Ni4NbV3 (I4/mmm)

Ni4NbV3 was modelled from CoV (P4/mmm) by replacing 25% of the V by Nb in an ordered pattern, then replacing Co by Ni.

Method
r2SCAN: meta-GGA DFT (our DFT code), gave the structure
HSE06: hybrid DFT (our DFT code), relaxed for itself
PBEsol: plane-wave DFT (our DFT code), relaxed for itself

Computing times, on virtual CPUs of a shared Intel Xeon server
Method | k-points | One run
r2SCAN (our DFT code) | 9×9×9 | 2.4 min on 1 CPU
PBEsol (our DFT code) | 9×9×9 | 1.7 min on 1 CPU
r2SCAN+rVV10 (our DFT code) | 9×9×9 | 2.1 min on 1 CPU
HSE06 (our DFT code) | 7×7×7 | 2.1 min on 6 CPUs
RPA@r2SCAN (VASP) | n/a | not given
One run is the wall time to compute the 8-atom cell from scratch, at fixed geometry with those k-points, plus any analysis of its bands, orbitals and charges, which differs between methods. The RPA's time for a cell covers about twenty starts of its program, on the primitive cell and several k-meshes, which count as one run.

The properties listed below are for a state with no moment on Ni. HSE06 tends to make a metal's bands too wide and its moments too large, so a GGA is often nearer to measurement. The density of states is a broadened average over interpolated bands, and can be 20% or more from the value at the Fermi level itself.

Properties
Property | Method and value
Formation energy (eV/atom) | r2SCAN gives −0.138, HSE06 gives −0.078, PBEsol gives −0.171
Volume per atom (Å³) | r2SCAN gives 12.23, HSE06 gives 12.11, PBEsol gives 12.05
Bulk modulus (GPa) | PBEsol gives 220
Density of states at E_F (states/eV per atom) | r2SCAN gives 0.92, HSE06 gives 0.58, PBEsol gives 0.95
Shear modulus (GPa) | PBEsol gives 81
Debye temperature from elasticity (K) | PBEsol gives 456

It has no band gap in r2SCAN, and the states at the Fermi level are mainly V d and Ni d. It has none in HSE06 either. The machine-learned potential SevenNet-0 disagrees on the shear modulus, giving 43 GPa.

Stability
At 0 K, r2SCAN finds no imaginary vibration at the zone centre, though the machine-learned potential SevenNet-0 finds it unstable, with imaginary vibration at the zone centre (down to 26i cm⁻¹). The RPA's numerical error is about 5 meV per atom in a crystal with a clear gap and 15 in one without, or at times three times that, so it doesn't resolve smaller differences. Its formation energies count from magnetic elements whose own energies can be 0.1 to 0.2 eV per atom off. In RPA@r2SCAN (VASP), at the r2SCAN geometry, this crystal's formation energy from the elements is −0.114 eV/atom.

Structure
{"space_group": "I4/mmm (No. 139)", "abc_angstrom": [5.109, 5.109, 7.494], "angles": [90, 90, 90], "sites": [["Nb", "2a", 0, 0, 0], ["V", "4c", 0, 0.5, 0], ["V", "2b", 0, 0, 0.5], ["Ni", "8f", 0.25, 0.25, 0.25]]}